Relaxed structures: PbSnS2

Films of PbSnS2 with (010) faces were cut to different thicknesses. Each has the bulk's composition, and bare surfaces. Indices refer to the conventional cell of the ordered crystal (C2/m). On the cubic axes of the simpler crystal in which Sn and Pb aren't told apart, (010) is of the type {110}. The in-plane lattice was held at the bulk's, and all atoms relaxed.

PbSnS2 (C2/m), relaxed in r2SCAN:
{"group": "C2/m", "cell": {"a": 13.798, "b": 4.169, "c": 7.236, "beta": 100.15}, "sites": [["Pb", "4i", 0.1253, 0.5, 0.8739], ["S", "2a", 0, 0, 0], ["S", "2d", 0, 0.5, 0.5], ["S", "4i", 0.248, 0.5, 0.2618], ["Sn", "4i", 0.1248, 0, 0.3774]]}

PbSnS2 (C2/m), relaxed in PBEsol:
{"group": "C2/m", "cell": {"a": 13.632, "b": 4.114, "c": 7.138, "beta": 100.12}, "sites": [["Pb", "4i", 0.1266, 0, 0.3745], ["S", "2a", 0, 0, 0], ["S", "2d", 0, 0.5, 0.5], ["S", "4i", 0.2473, 0, 0.7619], ["Sn", "4i", 0.1235, 0.5, 0.876]]}

The (010) surface of PbSnS2 (C2/m), 4.1 Å film, relaxed in r2SCAN:
16
Lattice="7.238 -0.0005 0 -2.4285 13.5724 0 0 0 15.0614" pbc="T T F"
Pb 0.988 3.552 6.425
Pb 0.981 13.565 6.425
Sn 5.854 6.94 6.523
Sn 3.353 10.177 6.523
S 5.818 1.772 6.894
S 3.462 5.086 6.904
S -1.493 12.032 6.904
S 0.984 8.559 6.976
S 2.199 1.773 8.086
S -0.279 5.245 8.157
S 4.603 8.559 8.167
S 2.248 11.872 8.157
Sn 7.068 0.154 8.539
Sn 4.568 3.391 8.539
Pb 2.195 6.779 8.637
Pb -0.226 10.339 8.637

The (010) surface of PbSnS2 (C2/m), 4.1 Å film, relaxed in PBEsol:
16
Lattice="7.1405 -0.0005 0 -2.3959 13.4144 0 0 0 15.0614" pbc="T T F"
Pb 3.366 0.006 6.442
Pb 0.972 3.498 6.442
Sn 5.745 6.844 6.55
Sn 3.338 10.074 6.55
S 5.739 1.752 6.835
S 3.425 5.052 6.874
S 0.971 8.459 6.949
S -1.483 11.866 6.874
S 2.169 1.752 8.112
S -0.285 5.159 8.187
S 4.541 8.459 8.226
S 2.227 11.759 8.187
Sn 6.943 0.137 8.511
Sn 4.536 3.367 8.511
Pb 2.168 6.713 8.619
Pb -0.226 10.205 8.619

The (010) surface of PbSnS2 (C2/m), 6.2 Å film, relaxed in r2SCAN:
24
Lattice="7.238 -0.0005 0 -2.4285 13.5724 0 0 0 17.1168" pbc="T T F"
Pb 1.618 2.875 6.104
Pb 3.464 0.238 6.225
S 3.507 4.619 6.546
Sn 3.076 11.204 6.528
Sn 5.813 7.201 6.569
S 0.725 8.508 6.66
S 5.676 1.586 6.877
S -1.898 12.364 6.854
S -0.502 5.195 8.156
Sn 4.766 3.452 8.334
Pb 2.225 6.912 8.42
S 2.2 1.773 8.558
S 4.604 8.559 8.558
Pb -0.254 10.206 8.697
Sn 6.871 0.094 8.783
S 2.473 11.923 8.961
S 5.961 1.959 10.24
S 3.869 4.754 10.263
S 1.246 8.61 10.457
Sn 3.395 9.917 10.548
Sn 6.133 5.914 10.589
S -1.537 12.5 10.571
Pb 0.935 3.307 10.892
Pb 2.781 0.67 11.013

The (010) surface of PbSnS2 (C2/m), 6.2 Å film, relaxed in PBEsol:
24
Lattice="7.1405 -0.0005 0 -2.3959 13.4144 0 0 0 17.1168" pbc="T T F"
Pb 1.598 2.756 6.074
Pb 3.356 0.053 6.361
S 3.474 4.528 6.456
Sn 5.772 7.217 6.524
S 0.728 8.616 6.668
Sn 3.084 10.838 6.726
S 5.611 1.452 6.863
S -1.772 12.1 6.999
S -0.45 5.177 8.048
Sn 4.692 3.375 8.297
Pb 2.201 6.753 8.305
S 2.17 1.752 8.558
S 4.542 8.459 8.558
Sn 6.789 0.129 8.82
Pb -0.257 10.166 8.812
S 2.393 11.742 9.068
S 3.716 4.819 10.118
S 5.869 2.052 10.253
Sn 6 6.081 10.39
S 1.216 8.303 10.448
Sn 3.312 9.702 10.593
S -1.53 12.391 10.66
Pb 0.984 3.451 10.755
Pb 2.741 0.748 11.043

The (010) surface of PbSnS2 (C2/m), 8.2 Å film, relaxed in r2SCAN:
32
Lattice="7.238 -0.0005 0 -2.4285 13.5724 0 0 0 19.1721" pbc="T T F"
Sn -1.138 7.004 6.333
Sn 3.666 10.437 6.332
Pb 3.74 0.345 6.35
Pb 1.342 3.751 6.35
S 6.352 2.151 6.834
S 4.02 5.466 6.832
S 1.579 8.971 6.798
S -0.934 12.43 6.853
S 5.135 8.892 7.911
S 0.308 5.607 8.031
S 2.79 12.318 8.032
S 2.807 2.231 8.109
Sn 0.068 0.293 8.455
Sn 4.966 3.714 8.502
Pb 0.095 10.449 8.543
Pb 2.584 7.144 8.598
Pb 0.602 3.188 10.574
Pb 0.663 13.456 10.629
Sn 5.458 6.618 10.67
Sn 3.118 10.04 10.717
S 2.878 4.725 11.141
S 0.38 8.102 11.063
S -2.032 11.587 11.141
S 5.289 1.44 11.261
S -0.834 4.866 12.34
S 4.073 8.181 12.339
S 1.692 11.475 12.319
S 1.607 1.362 12.374
Sn 4.324 3.329 12.839
Pb 1.844 6.581 12.822
Pb -0.554 9.987 12.822
Sn 4.33 13.467 12.84

The (010) surface of PbSnS2 (C2/m), 8.2 Å film, relaxed in PBEsol:
32
Lattice="7.1405 -0.0005 0 -2.3959 13.4144 0 0 0 19.1721" pbc="T T F"
Pb 3.727 0.344 6.456
Pb 1.34 3.729 6.458
Sn -1.091 6.98 6.476
Sn 3.675 10.336 6.474
S 1.534 8.844 6.831
S 6.243 2.111 6.921
S 3.934 5.403 6.876
S -0.941 12.251 6.902
S 5.052 8.785 8.111
S 2.739 2.18 8.205
S 0.267 5.523 8.173
S 2.738 12.156 8.17
Sn 0.106 0.299 8.549
Sn 4.895 3.697 8.59
Pb 0.148 10.346 8.612
Pb 2.55 7.065 8.653
Pb 0.593 3.147 10.519
Sn 5.388 6.515 10.582
Sn 3.038 9.913 10.623
Pb 0.6 13.28 10.56
S 2.876 4.689 10.999
S 0.405 8.032 10.967
S -1.991 11.471 11.002
S 5.232 1.427 11.061
S 1.609 1.369 12.341
S -0.79 4.809 12.296
S 4.041 8.101 12.251
S 1.689 11.376 12.27
Sn 4.234 3.232 12.696
Pb 1.804 6.483 12.714
Pb -0.584 9.869 12.716
Sn 4.213 13.29 12.699

The (010) surface of PbSnS2 (C2/m), 10.3 Å film, relaxed in r2SCAN:
40
Lattice="7.238 -0.0005 0 -2.4285 13.5724 0 0 0 21.2275" pbc="T T F"
Pb 3.67 0.145 6.523
Pb 1.152 3.584 6.47
Sn -1.233 7.082 6.51
S 0.818 8.461 6.519
Sn 3.705 10.514 6.525
S 3.36 4.994 6.599
S -1.555 12.028 6.63
S 5.778 1.718 6.698
S -0.281 5.194 8.331
S 4.608 8.698 8.322
S 2.251 1.73 8.386
Sn 4.607 3.506 8.377
Pb 2.206 6.92 8.436
Sn 7.116 0.125 8.471
Pb -0.102 10.252 8.522
S 2.353 11.956 8.484
Pb 3.543 0.12 10.643
S 5.82 1.773 10.614
Pb 0.859 3.427 10.584
S 3.514 5.247 10.64
S 0.987 8.56 10.614
Sn 3.567 10.333 10.567
S -1.54 11.872 10.588
Sn 5.645 6.786 10.661
S -0.38 5.163 12.743
Pb 2.075 6.868 12.706
S 2.151 1.817 12.842
Sn 4.524 3.421 12.756
Pb -0.233 10.199 12.791
Sn 7.033 0.041 12.851
S 4.604 8.421 12.906
S 2.255 11.925 12.896
S 5.862 1.828 14.53
S 3.529 5.092 14.598
S -1.386 12.126 14.628
Pb 0.732 3.402 14.704
Sn 5.506 6.604 14.703
S 1.156 8.659 14.709
Sn 3.207 10.038 14.718
Pb 0.822 13.535 14.758

The (010) surface of PbSnS2 (C2/m), 10.3 Å film, relaxed in PBEsol:
40
Lattice="7.1405 -0.0005 0 -2.3959 13.4144 0 0 0 21.2275" pbc="T T F"
Pb 1.115 3.537 6.543
Pb 3.6 0.144 6.581
S 3.356 4.955 6.649
Sn -1.244 6.989 6.574
S 0.83 8.392 6.556
Sn 3.632 10.347 6.614
S 5.734 1.718 6.745
S -1.522 11.89 6.675
S 2.218 1.73 8.443
S -0.279 5.161 8.407
Pb 2.194 6.819 8.45
S 4.572 8.55 8.442
Sn 7 0.134 8.541
Sn 4.553 3.455 8.468
Pb -0.116 10.166 8.523
S 2.313 11.814 8.511
Pb 3.415 0.071 10.646
S 5.742 1.753 10.614
Pb 0.928 3.435 10.581
S 3.453 5.146 10.611
Sn 5.659 6.77 10.593
S 0.973 8.46 10.614
Sn 3.429 10.15 10.634
S -1.506 11.774 10.617
Sn 4.483 3.371 12.686
S -0.366 5.106 12.717
Pb 2.063 6.754 12.705
Sn 6.93 0.05 12.76
S 2.125 1.775 12.785
S 4.515 8.37 12.785
Pb -0.247 10.101 12.778
S 2.226 11.759 12.821
S 5.749 1.787 14.482
Pb 0.743 3.362 14.646
S 3.469 5.03 14.553
Sn 5.456 6.572 14.614
S -1.409 11.965 14.578
S 1.116 8.528 14.671
Sn 3.191 9.931 14.654
Pb 0.832 13.383 14.685
